Computed properties of HgMg2SeTe2 (C222)

This crystal was modelled from CdZn2SeTe2 (C222; itself made from ZnTe by substitution) by replacing Cd by Hg, then replacing Zn by Mg.

r2SCAN: meta-GGA DFT (our DFT code), gave the structure
HSE06: hybrid DFT (our DFT code), relaxed for itself
PBEsol: plane-wave DFT (our DFT code), relaxed for itself
r2SCAN+SOC: meta-GGA DFT (our DFT code), at the r2SCAN geometry

Computing times, on virtual CPUs of a shared AMD EPYC server
Method | k-points | One run
r2SCAN (our DFT code) | 10×10×4 | 2.5 min on 1 CPU
r2SCAN (GPAW) | 10×10×4 | not given
PBEsol (our DFT code) | 10×10×4 | 1.9 min on 1 CPU
r2SCAN-L (VASP) | 10×10×4 | not given
r2SCAN+SOC (our DFT code) | 10×10×4 | 3.3 min on 2 CPUs
HSE06 (our DFT code) | 10×10×4 | 66 s on 8 CPUs
One run is the wall time to compute the 6-atom cell from scratch, at fixed geometry with those k-points, plus any analysis of its bands, orbitals and charges, which differs between methods.

A machine-learned potential finds that this structure, once disturbed, distorts and gains at least 18 meV per atom.

Orthorhombic, C222 (No. 21), with a = 4.475 Å, b = 7.441 Å, c = 10.240 Å
Mg 4k (1/4, 1/4, 0.1524)
Se 2b (0, 1/2, 0)
Hg 2c (0, 1/2, 1/2)
Te 4k (1/4, 1/4, 0.6801)

Mg has 2 Se at 2.67 and 2 Te at 2.82 Å; Hg has 4 Te at 2.85 Å.

At 0 K, PBEsol finds a vibration that is very soft or unstable.

Property | r2SCAN | HSE06 | PBEsol | r2SCAN+SOC
Band gap (eV) | 0.78 | 1.00 | 0.31 | 0.67
Formation energy (eV/atom) | −0.766 | −0.766 | −0.622 | n/a
Volume per atom (Å³) | 28.41 | 28.24 | 27.77 | n/a
Harmonic-mean electron mass (m_e) | 0.107 | 0.106 | 0.066 | 0.103
Harmonic-mean hole mass (m_e) | 0.42 | 0.38 | 0.37 | 0.46
Highest TO phonon at Γ (cm⁻¹) | n/a | n/a | 288 | n/a

In r2SCAN the gap is nearly direct; the valence edge is mainly Te p; the conduction edge is mainly Mg s, Hg s and Te s.